Monoclinic Ag4Zn2Ga5 from first principles

The starting structure is a calculated one from the Alexandria database (agm005678846).

Our DFT code relaxed the cell in r2SCAN, with our DFT code's soft PAW datasets, plane waves to 500 eV, Gaussian smearing of 0.1 eV. A copy was also relaxed with PBEsol (our DFT code) and the machine-learned potential PET-OMAD-S.

Computing times, on virtual CPUs of a shared AMD EPYC server
Method | k-points | One run
r2SCAN (our DFT code) | 11×5×11 | 2.2 min on 2 CPUs
r2SCAN (VASP) | 11×5×11 | not given
PBEsol (our DFT code) | 11×5×11 | 85 s on 2 CPUs
r2SCAN+SOC (our DFT code) | 11×5×11 | 82 s on 8 CPUs
PET-OMAD-S | n/a | under 1 s on 1 CPU
One run is the wall time to compute the 11-atom cell from scratch, at fixed geometry with those k-points, plus any analysis of its bands, orbitals and charges, which differs between methods.

The density of states is a broadened average over interpolated bands, and can be 20% or more from the value at the Fermi level itself.

Formation energy (eV/atom): r2SCAN gives 0.045, PBEsol gives −0.023, PET-OMAD-S gives −0.026
Volume per atom (Å³): r2SCAN gives 16.67, PBEsol gives 16.30, PET-OMAD-S gives 16.24
Bulk modulus (GPa): PBEsol gives 88, PET-OMAD-S gives 82
Density of states within 0.4 eV of E_F (states/eV per atom): r2SCAN gives 0.30, PBEsol gives 0.31
Highest phonon at Γ (cm⁻¹): PBEsol gives 196, PET-OMAD-S gives 186

It has no band gap in r2SCAN.

At 0 K, PET-OMAD-S finds no imaginary vibration in a supercell of 22 atoms. In r2SCAN it is unstable against its elements.

The crystal is monoclinic (C2/m). Its primitive cell in POSCAR format:
Ag4Zn2Ga5
1.0
0 2.9499 0
-1.4199 0 6.3403
9.8079 -1.4749 -0.0123
Zn Ga Ag
2 5 4
Direct
0.0869 0.7226 0.1738
0.9131 0.2774 0.8262
0 0 0
0.2762 0.1823 0.5523
0.7238 0.8177 0.4477
0.3646 0.9184 0.7293
0.6354 0.0816 0.2707
0.1811 0.452 0.3623
0.8189 0.548 0.6377
0.4537 0.6377 0.9074
0.5463 0.3623 0.0926